Relaxed structures: TiMoSi3C5

Biaxial strain was applied to TiMoSi3C5 in the (0001) plane. Positive strain is tensile. Indices refer to the conventional cell of the ordered crystal (P3m1). The atoms and the rest of the lattice relaxed, so that the only stress is the imposed one.

TiMoSi3C5 (P3m1), relaxed in vdW-DF3-opt2 (Quantum ESPRESSO):
{"group": "P3m1", "cell": {"a": 3.133, "c": 13.458}, "sites": [["C", "1a", 0, 0, 0.537], ["C", "1a", 0, 0, 0.9394], ["C", "1b", "1/3", "2/3", 0.1635], ["C", "1b", "1/3", "2/3", 0.7547], ["C", "1c", "2/3", "1/3", 0.3506], ["Mo", "1b", "1/3", "2/3", 0.0072], ["Si", "1a", 0, 0, 0.3963], ["Si", "1a", 0, 0, 0.7954], ["Si", "1c", "2/3", "1/3", 0.2082], ["Ti", "1b", "1/3", "2/3", 0.5976]]}

TiMoSi3C5 (P3m1), -1% biaxial strain in the (0001) plane, relaxed in r2SCAN (our DFT code):
{"group": "P3m1", "cell": {"a": 3.103, "c": 13.478}, "sites": [["C", "1a", 0, 0, 0.536], ["C", "1a", 0, 0, 0.9392], ["C", "1b", "1/3", "2/3", 0.1641], ["C", "1b", "1/3", "2/3", 0.7548], ["C", "1c", "2/3", "1/3", 0.3505], ["Mo", "1b", "1/3", "2/3", 0.0075], ["Si", "1a", 0, 0, 0.396], ["Si", "1a", 0, 0, 0.7958], ["Si", "1c", "2/3", "1/3", 0.2086], ["Ti", "1b", "1/3", "2/3", 0.5974]]}

TiMoSi3C5 (P3m1), -1% biaxial strain in the (0001) plane, relaxed in PBEsol (our DFT code):
{"group": "P3m1", "cell": {"a": 3.09, "c": 13.468}, "sites": [["C", "1a", 0, 0, 0.5361], ["C", "1a", 0, 0, 0.9392], ["C", "1b", "1/3", "2/3", 0.1634], ["C", "1b", "1/3", "2/3", 0.7544], ["C", "1c", "2/3", "1/3", 0.3503], ["Mo", "1b", "1/3", "2/3", 0.0083], ["Si", "1a", 0, 0, 0.3963], ["Si", "1a", 0, 0, 0.7954], ["Si", "1c", "2/3", "1/3", 0.2087], ["Ti", "1b", "1/3", "2/3", 0.598]]}

TiMoSi3C5 (P3m1), -1% biaxial strain in the (0001) plane, relaxed in vdW-DF3-opt2 (Quantum ESPRESSO):
{"group": "P3m1", "cell": {"a": 3.103, "c": 13.526}, "sites": [["C", "1a", 0, 0, 0.5361], ["C", "1a", 0, 0, 0.9389], ["C", "1b", "1/3", "2/3", 0.1638], ["C", "1b", "1/3", "2/3", 0.7543], ["C", "1c", "2/3", "1/3", 0.3504], ["Mo", "1b", "1/3", "2/3", 0.0081], ["Si", "1a", 0, 0, 0.3963], ["Si", "1a", 0, 0, 0.7954], ["Si", "1c", "2/3", "1/3", 0.2087], ["Ti", "1b", "1/3", "2/3", 0.598]]}

TiMoSi3C5 (P3m1), +1% biaxial strain in the (0001) plane, relaxed in r2SCAN (our DFT code):
{"group": "P3m1", "cell": {"a": 3.165, "c": 13.344}, "sites": [["C", "1a", 0, 0, 0.5378], ["C", "1a", 0, 0, 0.9401], ["C", "1b", "1/3", "2/3", 0.1636], ["C", "1b", "1/3", "2/3", 0.7554], ["C", "1c", "2/3", "1/3", 0.3509], ["Mo", "1b", "1/3", "2/3", 0.0057], ["Si", "1a", 0, 0, 0.3963], ["Si", "1a", 0, 0, 0.796], ["Si", "1c", "2/3", "1/3", 0.2076], ["Ti", "1b", "1/3", "2/3", 0.5968]]}

TiMoSi3C5 (P3m1), +1% biaxial strain in the (0001) plane, relaxed in PBEsol (our DFT code):
{"group": "P3m1", "cell": {"a": 3.152, "c": 13.324}, "sites": [["C", "1a", 0, 0, 0.538], ["C", "1a", 0, 0, 0.9401], ["C", "1b", "1/3", "2/3", 0.1629], ["C", "1b", "1/3", "2/3", 0.7552], ["C", "1c", "2/3", "1/3", 0.3507], ["Mo", "1b", "1/3", "2/3", 0.0064], ["Si", "1a", 0, 0, 0.3964], ["Si", "1a", 0, 0, 0.7954], ["Si", "1c", "2/3", "1/3", 0.2075], ["Ti", "1b", "1/3", "2/3", 0.5974]]}

TiMoSi3C5 (P3m1), +1% biaxial strain in the (0001) plane, relaxed in vdW-DF3-opt2 (Quantum ESPRESSO):
{"group": "P3m1", "cell": {"a": 3.166, "c": 13.386}, "sites": [["C", "1a", 0, 0, 0.538], ["C", "1a", 0, 0, 0.9398], ["C", "1b", "1/3", "2/3", 0.1633], ["C", "1b", "1/3", "2/3", 0.7551], ["C", "1c", "2/3", "1/3", 0.3508], ["Mo", "1b", "1/3", "2/3", 0.0063], ["Si", "1a", 0, 0, 0.3965], ["Si", "1a", 0, 0, 0.7954], ["Si", "1c", "2/3", "1/3", 0.2076], ["Ti", "1b", "1/3", "2/3", 0.5973]]}

TiMoSi3C5 (P3m1), +2% biaxial strain in the (0001) plane, relaxed in r2SCAN (our DFT code):
{"group": "P3m1", "cell": {"a": 3.197, "c": 13.276}, "sites": [["C", "1a", 0, 0, 0.5387], ["C", "1a", 0, 0, 0.9404], ["C", "1b", "1/3", "2/3", 0.1632], ["C", "1b", "1/3", "2/3", 0.7556], ["C", "1c", "2/3", "1/3", 0.351], ["Mo", "1b", "1/3", "2/3", 0.0048], ["Si", "1a", 0, 0, 0.3965], ["Si", "1a", 0, 0, 0.796], ["Si", "1c", "2/3", "1/3", 0.2071], ["Ti", "1b", "1/3", "2/3", 0.5965]]}

TiMoSi3C5 (P3m1), +2% biaxial strain in the (0001) plane, relaxed in PBEsol (our DFT code):
{"group": "P3m1", "cell": {"a": 3.183, "c": 13.251}, "sites": [["C", "1a", 0, 0, 0.539], ["C", "1a", 0, 0, 0.9405], ["C", "1b", "1/3", "2/3", 0.1626], ["C", "1b", "1/3", "2/3", 0.7556], ["C", "1c", "2/3", "1/3", 0.3509], ["Mo", "1b", "1/3", "2/3", 0.0055], ["Si", "1a", 0, 0, 0.3965], ["Si", "1a", 0, 0, 0.7953], ["Si", "1c", "2/3", "1/3", 0.207], ["Ti", "1b", "1/3", "2/3", 0.597]]}

TiMoSi3C5 (P3m1), +2% biaxial strain in the (0001) plane, relaxed in vdW-DF3-opt2 (Quantum ESPRESSO):
{"group": "P3m1", "cell": {"a": 3.197, "c": 13.315}, "sites": [["C", "1a", 0, 0, 0.539], ["C", "1a", 0, 0, 0.9402], ["C", "1b", "1/3", "2/3", 0.1629], ["C", "1b", "1/3", "2/3", 0.7553], ["C", "1c", "2/3", "1/3", 0.351], ["Mo", "1b", "1/3", "2/3", 0.0054], ["Si", "1a", 0, 0, 0.3967], ["Si", "1a", 0, 0, 0.7954], ["Si", "1c", "2/3", "1/3", 0.2071], ["Ti", "1b", "1/3", "2/3", 0.597]]}

TiMoSi3C5 (P3m1), +2% biaxial strain in the (0001) plane, other dimensions held, relaxed in r2SCAN (our DFT code):
{"group": "P3m1", "cell": {"a": 3.197, "c": 13.411}, "sites": [["C", "1a", 0, 0, 0.5381], ["C", "1a", 0, 0, 0.9406], ["C", "1b", "1/3", "2/3", 0.1632], ["C", "1b", "1/3", "2/3", 0.7555], ["C", "1c", "2/3", "1/3", 0.3508], ["Mo", "1b", "1/3", "2/3", 0.0053], ["Si", "1a", 0, 0, 0.3964], ["Si", "1a", 0, 0, 0.7963], ["Si", "1c", "2/3", "1/3", 0.2074], ["Ti", "1b", "1/3", "2/3", 0.5965]]}

TiMoSi3C5 (P3m1), +2% biaxial strain in the (0001) plane, other dimensions held, relaxed in PBEsol (our DFT code):
{"group": "P3m1", "cell": {"a": 3.183, "c": 13.396}, "sites": [["C", "1a", 0, 0, 0.5382], ["C", "1a", 0, 0, 0.9408], ["C", "1b", "1/3", "2/3", 0.1625], ["C", "1b", "1/3", "2/3", 0.7554], ["C", "1c", "2/3", "1/3", 0.3507], ["Mo", "1b", "1/3", "2/3", 0.006], ["Si", "1a", 0, 0, 0.3964], ["Si", "1a", 0, 0, 0.7957], ["Si", "1c", "2/3", "1/3", 0.2072], ["Ti", "1b", "1/3", "2/3", 0.597]]}

TiMoSi3C5 (P3m1), +2% biaxial strain in the (0001) plane, other dimensions held, relaxed in vdW-DF3-opt2 (Quantum ESPRESSO):
{"group": "P3m1", "cell": {"a": 3.197, "c": 13.458}, "sites": [["C", "1a", 0, 0, 0.5382], ["C", "1a", 0, 0, 0.9405], ["C", "1b", "1/3", "2/3", 0.1628], ["C", "1b", "1/3", "2/3", 0.7552], ["C", "1c", "2/3", "1/3", 0.3508], ["Mo", "1b", "1/3", "2/3", 0.0059], ["Si", "1a", 0, 0, 0.3965], ["Si", "1a", 0, 0, 0.7957], ["Si", "1c", "2/3", "1/3", 0.2074], ["Ti", "1b", "1/3", "2/3", 0.597]]}
